Relaxed structures: Zr

Films of Zr with (0001) faces were cut to different thicknesses. Each has the bulk's composition, and bare surfaces. The in-plane lattice was held at the bulk's, and all atoms relaxed.

The (0001) surface of Zr (P6/mmm), 5.2 Å film, relaxed in PBEsol (GPAW):
5
Lattice="4.9679 0 0 -2.4839 4.3023 0 0 0 16.1117" pbc="T T F"
Zr 2.484 1.434 6.665
Zr 0 2.868 6.665
Zr 0 0 8.056
Zr 2.484 1.434 9.446
Zr 0 2.868 9.446

The (0001) surface of Zr (P6/mmm), 8.3 Å film, relaxed in PBEsol (GPAW):
8
Lattice="4.9679 0 0 -2.4839 4.3023 0 0 0 19.2233" pbc="T T F"
Zr 2.484 1.434 6.693
Zr 0 2.868 6.693
Zr 0 0 8.019
Zr 2.484 1.434 9.612
Zr 0 2.868 9.612
Zr 0 0 11.205
Zr 2.484 1.434 12.531
Zr 0 2.868 12.531

The (0001) surface of Zr (P6/mmm), 11.4 Å film, relaxed in PBEsol (GPAW):
11
Lattice="4.9679 0 0 -2.4839 4.3023 0 0 0 22.335" pbc="T T F"
Zr 2.484 1.434 6.687
Zr 0 2.868 6.687
Zr 0 0 8.007
Zr 2.484 1.434 9.655
Zr 0 2.868 9.655
Zr 0 0 11.168
Zr 2.484 1.434 12.68
Zr 0 2.868 12.68
Zr 0 0 14.328
Zr 2.484 1.434 15.648
Zr 0 2.868 15.648

The (0001) surface of Zr (P6/mmm), 14.5 Å film, relaxed in PBEsol (GPAW):
14
Lattice="4.9679 0 0 -2.4839 4.3023 0 0 0 25.4467" pbc="T T F"
Zr 2.484 1.434 6.691
Zr 0 2.868 6.691
Zr 0 0 8.005
Zr 2.484 1.434 9.656
Zr 0 2.868 9.656
Zr 0 0 11.158
Zr 2.484 1.434 12.723
Zr 0 2.868 12.723
Zr 0 0 14.288
Zr 2.484 1.434 15.791
Zr 0 2.868 15.791
Zr 0 0 17.441
Zr 2.484 1.434 18.756
Zr 0 2.868 18.756
